Pb5S2Te3 (C2/m)

This crystal was built from Ge5S2Te3 (Cm; itself made from GeTe by substitution) by replacing Ge by Pb.

We optimised the atoms and lattice with plane-wave r2SCAN in our DFT code, keeping the symmetry. For comparison we relaxed it with the hybrid HSE06 (our DFT code).

Computing times, on virtual CPUs of a shared AMD EPYC server
Method | k-points | One run
r2SCAN (our DFT code) | 6×6×2 | 68 s on 1 CPU
r2SCAN (VASP) | 6×6×2 | not given
TPSS (VASP) | 6×6×2 | not given
HSE06 (our DFT code) | 4×4×1 | 89 s on 1 CPU
B3LYP (VASP) | 4×4×1 | not given
One run is the wall time to compute the 10-atom cell from scratch, at fixed geometry with those k-points, plus any analysis of its bands, orbitals and charges, which differs between methods. Semilocal runs correct the energies, forces and stresses of HSE06 (our DFT code) for a coarse k-mesh, and a single run's time leaves them out.

To within 0.02 Å, the relaxed crystal has the higher symmetry R-3m. In a test of crystals so near a higher symmetry, about one in twenty had stopped over 1 meV per atom short of its minimum. Spin-orbit coupling is left out of the properties listed below, though the crystal holds Pb and Te. The formation energy's elemental references include the S8 molecule. The HSE06 k-mesh is coarse, which can put its gap about 0.1 eV off.

data_Pb5S2Te3
_symmetry_space_group_name_H-M 'C2/m'
_symmetry_Int_Tables_number 12
_cell_length_a 7.728
_cell_length_b 4.461
_cell_length_c 18.361
_cell_angle_alpha 90
_cell_angle_beta 98.06
_cell_angle_gamma 90
loop_
_atom_site_label
_atom_site_fract_x
_atom_site_fract_y
_atom_site_fract_z
S1 0.1012 0 0.3037
Pb1 0.4054 0 0.216
Pb2 0.2028 0 0.6082
Pb3 0 0 0
Te1 0 0.5 0.5
Te2 0.7026 0 0.1079

Band gap (eV): r2SCAN gives 0.88, HSE06 gives 0.97
Formation energy (eV/atom): r2SCAN gives −0.562, HSE06 gives −0.488
Volume per atom (Å³): r2SCAN gives 31.34, HSE06 gives 31.14

In r2SCAN the gap is indirect; the valence edge is mainly Te p and Pb s; the conduction edge is mainly Pb p. PBEsol+SOC in the program VASP disagrees on the band gap, giving 0.03 eV. Local-orbital LDA in the program CP2K disagrees on the band gap, giving 0.31 eV. mBEEF in the program VASP has no result, as its relaxation didn't settle in 14 steps. The hybrid B3LYP in our DFT code has no result, as its relaxation didn't settle in 14 steps.

The polar vibrations of monochalcogenides of Ge, Sn or Pb are sensitive to the pseudopotential, the basis and, with a narrow gap or none, the k-mesh. Under one functional, two programs can differ on them by tens of cm⁻¹, and even on whether the cell is stable, so a difference between methods needn't come from the functional. At 0 K, r2SCAN finds a vibration that is very soft or unstable, though r2SCAN in the program VASP finds no imaginary vibration at the zone centre.